Relaxed structures: InGaPSb

One point defect at a time was put into strained InGaPSb: Ga vacancy; Ga-on-In antisite. The perfect cell has 28 atoms. Its lattice was held, and the atoms relaxed.

InGaPSb (R3m), under -0.75% of biaxial strain in the (0001) plane (on the ordered crystal's own axes), relaxed in PBEsol (VASP):
{"group": "R3m", "cell": {"a": 4.207, "c": 20.819}, "sites": [["Ga", "3a", 0, 0, 0.9925], ["In", "3a", 0, 0, 0.5066], ["P", "3a", 0, 0, 0.8796], ["Sb", "3a", 0, 0, 0.3713]]}

A neutral Ga vacancy in InGaPSb (R3m), under -0.75% of biaxial strain in the (0001) plane (on the ordered crystal's own axes), 28-atom cell, spin-polarized, relaxed in PBEsol (VASP):
{"group": "R3", "cell": {"a": 11.131, "c": 20.819}, "sites": [["Ga", "9b", 0.0606, 0.8113, 0.5308], ["Ga", "9b", 0.141, 0.4175, 0.8658], ["In", "3a", 0, 0, 0.3492], ["In", "9b", 0.0438, 0.8185, 0.0157], ["In", "9b", 0.1446, 0.4303, 0.3529], ["P", "3a", 0, 0, 0.9621], ["P", "9b", 0.0491, 0.8086, 0.6438], ["P", "9b", 0.1415, 0.4254, 0.9789], ["Sb", "3a", 0, 0, 0.4855], ["Sb", "9b", 0.0548, 0.8129, 0.1524], ["Sb", "9b", 0.1761, 0.473, 0.4894]]}

A neutral Ga-on-In antisite in InGaPSb (R3m), under -0.75% of biaxial strain in the (0001) plane (on the ordered crystal's own axes), 28-atom cell, relaxed in PBEsol (VASP):
{"group": "R3", "cell": {"a": 11.131, "c": 20.819}, "sites": [["Ga", "3a", 0, 0, 0.4366], ["Ga", "3a", 0, 0, 0.9207], ["Ga", "9b", 0.0475, 0.8119, 0.1015], ["Ga", "9b", 0.145, 0.4321, 0.4374], ["In", "9b", 0.0495, 0.8079, 0.5879], ["In", "9b", 0.1428, 0.4252, 0.9228], ["P", "3a", 0, 0, 0.5495], ["P", "9b", 0.0498, 0.8125, 0.2149], ["P", "9b", 0.1527, 0.4416, 0.5509], ["Sb", "3a", 0, 0, 0.0507], ["Sb", "9b", 0.047, 0.8085, 0.7235], ["Sb", "9b", 0.1408, 0.4284, 0.0586]]}
